Monoclinic CaCo2O4 from first principles

This crystal was modelled from CaMn2O4 (I41/a) by replacing Mn by Co.

How was it computed?
PBE: plane-wave DFT (GPAW), gave the structure

Computing times, on virtual CPUs of a shared server
Method | k-points | One run
PBE (GPAW) | 6×6×6 | 20 min on 8 CPUs
One run is the wall time to compute the 14-atom cell from scratch, at fixed geometry with those k-points, plus any analysis of its bands, orbitals and charges, which differs between methods.

The density of states is a broadened average over interpolated bands, and can be 20% or more from the value at the Fermi level itself. PBE often misses the gap of magnetic compounds like this one. Bulk CaCo2O4 was computed with one antiparallel order, which can lower its symmetry. At its relaxed geometry under PBE, the parallel order ends about 40 meV per magnetic atom lower, so the moment, gap and stability given are not the ground state's.

Where are the atoms?
data_CaCo2O4
_symmetry_space_group_name_H-M 'C2/c'
_symmetry_Int_Tables_number 15
_cell_length_a 7.657
_cell_length_b 9.659
_cell_length_c 5.543
_cell_angle_alpha 90
_cell_angle_beta 130.64
_cell_angle_gamma 90
loop_
_atom_site_label
_atom_site_fract_x
_atom_site_fract_y
_atom_site_fract_z
O1 0.1273 0.1776 0.1136
O2 0.2214 0.4261 0.3226
Ca1 0 0.6246 0.25
Co1 0 0 0
Co2 0.25 0.75 0

What does the calculation predict?
Property | PBE
Formation energy (eV/atom) | −1.490
Volume per atom (Å³) | 11.11
Density of states within 0.4 eV of E_F (states/eV per atom) | 0.69

It has no band gap in PBE, and the states at the Fermi level are mainly Co d. The machine-learned potential PET-OMat-S has no result, as it relaxes the parent to another structure.